Relaxed structures: ZnWO4

In ZnWO4, every W atom was replaced by Cr or Te. Each began in the structure of ZnWO4, and the atoms and the lattice relaxed within its symmetry.

ZnCrO4 (P2/c), unstable to distortion according to a learned potential, relaxed in PBEsol:
{"group": "P2/c", "cell": {"a": 4.547, "b": 5.578, "c": 4.664, "beta": 90.85}, "sites": [["Cr", "2f", 0.5, 0.3135, 0.25], ["O", "4g", 0.251, 0.1308, 0.1046], ["O", "4g", 0.2886, 0.3972, 0.5529], ["Zn", "2e", 0, 0.1989, 0.75]]}

ZnTeO4 (P2/c), relaxed in r2SCAN:
{"group": "P2/c", "cell": {"a": 4.702, "b": 5.66, "c": 5.042, "beta": 94.14}, "sites": [["O", "4g", 0.2406, 0.1236, 0.0921], ["O", "4g", 0.2817, 0.3962, 0.5624], ["Te", "2f", 0.5, 0.3361, 0.25], ["Zn", "2e", 0, 0.1541, 0.75]]}

ZnTeO4 (P2/c), relaxed in PBEsol:
{"group": "P2/c", "cell": {"a": 4.701, "b": 5.667, "c": 5.055, "beta": 94.23}, "sites": [["O", "4g", 0.2396, 0.1207, 0.0905], ["O", "4g", 0.279, 0.3963, 0.5625], ["Te", "2f", 0.5, 0.3351, 0.25], ["Zn", "2e", 0, 0.1556, 0.75]]}

ZnTeO4 (P2/c), relaxed in HISS:
{"group": "P2/c", "cell": {"a": 4.687, "b": 5.632, "c": 4.998, "beta": 94.27}, "sites": [["O", "4g", 0.2421, 0.1286, 0.094], ["O", "4g", 0.2872, 0.397, 0.5615], ["Te", "2f", 0.5, 0.3389, 0.25], ["Zn", "2e", 0, 0.1517, 0.75]]}

ZnTeO4 (P2/c), held on the lattice of ZnWO4, relaxed in r2SCAN:
{"group": "P2/c", "cell": {"a": 4.675, "b": 5.725, "c": 4.913, "beta": 90.57}, "sites": [["O", "4g", 0.2431, 0.124, 0.093], ["O", "4g", 0.2785, 0.3991, 0.5734], ["Te", "2f", 0.5, 0.3308, 0.25], ["Zn", "2e", 0, 0.1556, 0.75]]}

ZnTeO4 (P2/c), held on the lattice of ZnWO4, relaxed in PBEsol:
{"group": "P2/c", "cell": {"a": 4.665, "b": 5.716, "c": 4.908, "beta": 90.59}, "sites": [["O", "4g", 0.2422, 0.1201, 0.0908], ["O", "4g", 0.2753, 0.3997, 0.5738], ["Te", "2f", 0.5, 0.3288, 0.25], ["Zn", "2e", 0, 0.1576, 0.75]]}

ZnTeO4 (P2/c), held on the lattice of ZnWO4, relaxed in HSE06:
{"group": "P2/c", "cell": {"a": 4.697, "b": 5.75, "c": 4.909, "beta": 90.84}, "sites": [["O", "4g", 0.2442, 0.128, 0.0951], ["O", "4g", 0.2824, 0.3996, 0.5722], ["Te", "2f", 0.5, 0.3335, 0.25], ["Zn", "2e", 0, 0.155, 0.75]]}

ZnTeO4 (P2/c), held on the lattice of ZnWO4, relaxed in HISS:
{"group": "P2/c", "cell": {"a": 4.671, "b": 5.706, "c": 4.893, "beta": 90.77}, "sites": [["O", "4g", 0.2445, 0.1295, 0.0959], ["O", "4g", 0.2847, 0.3994, 0.5722], ["Te", "2f", 0.5, 0.3342, 0.25], ["Zn", "2e", 0, 0.1541, 0.75]]}
